Relaxed structures: TaWSe4

A uniaxial stress strained TaWSe4 along [001]. Positive strain is tensile. Indices refer to the conventional cell of the ordered crystal (C2/m). On the hexagonal axes of the simpler crystal in which Ta and W aren't told apart, [001] is of the type <10-10>. The atoms and the rest of the lattice relaxed, so that the only stress is the imposed one.

TaWSe4 (C2/m), +2% uniaxial strain along [001], relaxed in PBE+D3(BJ) (GPAW):
{"group": "C2/m", "cell": {"a": 25.871, "b": 3.338, "c": 5.926, "beta": 103.19}, "sites": [["Se", "4i", 0.058, 0.5, 0.2195], ["Se", "4i", 0.0596, 0, 0.7282], ["Se", "4i", 0.1906, 0, 0.8589], ["Se", "4i", 0.1921, 0.5, 0.3529], ["Ta", "4i", 0.1251, 0, 0.4538], ["W", "4i", 0.1251, 0.5, 0.9613]]}

TaWSe4 (C2/m), +3% uniaxial strain along [001], relaxed in PBE+D3(BJ) (GPAW):
{"group": "C2/m", "cell": {"a": 25.852, "b": 3.332, "c": 5.984, "beta": 103.32}, "sites": [["Se", "4i", 0.0581, 0.5, 0.2183], ["Se", "4i", 0.0597, 0, 0.7272], ["Se", "4i", 0.1904, 0, 0.8577], ["Se", "4i", 0.1919, 0.5, 0.3514], ["Ta", "4i", 0.1251, 0, 0.4535], ["W", "4i", 0.125, 0.5, 0.9607]]}

TaWSe4 (C2/m), +3% uniaxial strain along [001], other dimensions held, relaxed in PBE+D3(BJ) (GPAW):
{"group": "C2/m", "cell": {"a": 25.945, "b": 3.352, "c": 5.984, "beta": 103.26}, "sites": [["Se", "4i", 0.0585, 0.5, 0.2193], ["Se", "4i", 0.06, 0, 0.7284], ["Se", "4i", 0.1901, 0, 0.8579], ["Se", "4i", 0.1916, 0.5, 0.3516], ["Ta", "4i", 0.1251, 0, 0.4536], ["W", "4i", 0.1251, 0.5, 0.961]]}
